Crystal record: HfNbSi2As2 (P4mm)

HfNbSi2As2 was modelled from TiNbSi2As2 (P4mm) by replacing Ti by Hf.

We optimised the atoms and lattice with plane-wave r2SCAN in our DFT code, keeping the symmetry. For comparison we relaxed it with the hybrid HSE06 (our DFT code).

Computing times, on virtual CPUs of a shared AMD EPYC server
Method | k-points | One run
r2SCAN (our DFT code) | 12×12×5 | 85 s on 1 CPU
r2SCAN+SOC (our DFT code) | 12×12×5 | 2.8 min on 1 CPU
MS1 (VASP) | 12×12×5 | not given
HSE06 (our DFT code) | 10×10×4 | 62 s on 6 CPUs
One run is the wall time to compute the 6-atom cell from scratch, at fixed geometry with those k-points, plus any analysis of its bands, orbitals and charges, which differs between methods.

The plasma energy is the unscreened one, from the bands' slopes on the Fermi surface, which was sampled on a fine grid of its own, and not on the k-mesh. It is not the plasmon's energy, which is shifted by transitions between bands. Among metals that have been measured, Drude fits to optical data mostly come within 10% of such values for simple and noble metals. They are up to about 40% lower for transition metals and their compounds, and lower still for strongly correlated ones. The mean over directions is a root mean square, and can be far from the value in any one direction: here the values in the basal plane and along c differ by a factor of up to 2.1. Spin-orbit coupling can matter with Hf: in tests on metals with 5d elements, it lowered the plasma energy by 5% typically and 17% at most. The resistivity is only the part that phonons cause in a perfect, ordered crystal, by the Boltzmann equation with harmonic phonons and no thermal expansion. In tests, half of 74 compounds measured 1.1 to 2 times r2SCAN's value, or 1.2 to 2.1 times PBEsol's, in part from their defects. A quarter measured more, carbides often several times as much, and a few about a third less than was computed. Spin-orbit coupling is left out, and can matter with Hf: in tests with Ta, W, Re, Ir and Pt, leaving it out put the resistivity 4 to 36% low. The mean over directions is the inverse of the mean conductivity, and is near a polycrystal's value. HSE06 tends to make a metal's bands too wide and its moments too large, so a GGA is often nearer to measurement.

The crystal is tetragonal (P4mm). Its primitive cell in extended XYZ format, in Å:
6
Lattice="3.5403 0 0 0 3.5403 0 0 0 8.0871" pbc="T T T"
Si 1.77 0 5.95
Si 0 1.77 5.95
Hf 0 0 0.021
As 0 0 2.883
As 1.77 1.77 1.083
Nb 1.77 1.77 3.919

Formation energy (eV/atom): r2SCAN gives −0.700, HSE06 gives −0.741
Volume per atom (Å³): r2SCAN gives 16.89, HSE06 gives 16.70
Resistivity from phonons at 300 K (mean over directions), in μΩ cm: r2SCAN gives 23.9
Drude plasma energy (mean over directions), in eV: r2SCAN gives 3.70

It has no band gap in r2SCAN. It has none in HSE06 either.

At 0 K, r2SCAN finds no imaginary vibration in a supercell of 192 atoms.